Magnetic moments of NaLuCo2F8 (I422)

The starting structure is that of NaErCu2F8 (I422), with Cu replaced by Co, and Er replaced by Lu.

Method
VASP relaxed the atoms and the lattice in PBE+U, with PBE PAW potentials (F, Na_pv, Co, Lu_3), a 520 eV cutoff, Gaussian smearing of 0.05 eV, U = 3.32 eV on Co d and 6×6×6 k-points along the computed cell's own vectors. r2SCAN was run once at that geometry, with no U, from the same starting spins. The spins are collinear and spin–orbit coupling is left out, so no moment has an orbital part. An atom's moment is the part within a sphere round it, so the atoms' moments needn't add up to the cell's. In a test, such moments on V to Ni lay typically 0.2 to 0.4 μB from measured ordered moments. In a test, a search of spin orders like the one below ended with antiparallel spins for three in four known antiferromagnets, and with parallel ones for seven in eight ferromagnets.

Computing times, on virtual CPUs of a shared Intel Xeon server
Method | k-points | Work | Runs | Total CPU time
PBE+U (VASP) | 6×6×6 | 1 cell of 12 atoms, relaxed | 7 | 3.1 h
r2SCAN (VASP) | 6×6×6 | 1 cell of 12 atoms, fixed geometry | 1 | 96 min
A total includes any relaxation, mostly from another method's geometry, and further runs for band edges, spin states, other properties or references, whose cells and meshes can differ.

A machine-learned potential finds that the relaxed structure, once disturbed, distorts and gains about 20 meV per atom or more. With the Lu_3 pseudopotential, Lu's bonds to O and F come out up to about 1% shorter than in all-electron runs with the same functional, and volumes up to 4% smaller. The PBE+U formation energy is against the pure elements, each relaxed by the same method but with no U on Co. It includes the fitted corrections of Wang et al. (2021) that the Materials Project uses: −0.462 eV for each F and −1.638 eV for each Co. In a test on known compounds, such values lay typically 0.05 eV per atom from measured enthalpies, and over 0.18 in one case of ten. It doesn't show whether the crystal is stable against other compounds.

Structure
The crystal is tetragonal (I422). Its 12-atom cell in POSCAR format:
NaLuCo2F8
1.0
-2.671 2.671 5.1913
2.671 -2.671 5.1913
2.671 2.671 -5.1913
F Na Co Lu
8 1 2 1
Direct
0.4112 0.3092 0.4744
0.8348 0.9368 0.5256
0.3092 0.8348 0.898
0.1652 0.6908 0.102
0.9368 0.4112 0.102
0.5888 0.0632 0.898
0.0632 0.1652 0.4744
0.6908 0.5888 0.5256
0.5 0.5 0
0.75 0.25 0.5
0.25 0.75 0.5
0 0 0

Spin moments in μB, in the same order of atoms:
PBE+U: 0.02 0.02 −0.02 −0.02 −0.02 −0.02 0.02 0.02 0.00 2.80 −2.80 0.00
r2SCAN: 0.03 0.03 −0.03 −0.03 −0.03 −0.03 0.03 0.03 0.00 2.77 −2.77 0.00

Results
Net spin moment of the 12-atom cell: PBE+U gives 0.00 μB, r2SCAN gives 0.00 μB
Formation energy: PBE+U gives −3.151 eV/atom
Volume: PBE+U gives 12.35 Å³ per atom

In PBE+U the state given has antiparallel spins that cancel, and a gap at the computed k-points. Its spins started with sizes of 4 μB on Co. The crystal was first relaxed from a start with parallel spins, and two other patterns of signs were then tried at that geometry. The lower lay 1 meV per atom of Co below the first state, so it was relaxed in its turn and is the one given. The first had parallel spins, with a net moment of 6.00 μB for this cell. So small a difference leaves the true order open. The relaxation kept the symmetry of the atoms and their starting spins. Any distortions of under 0.02 Å were then averaged out.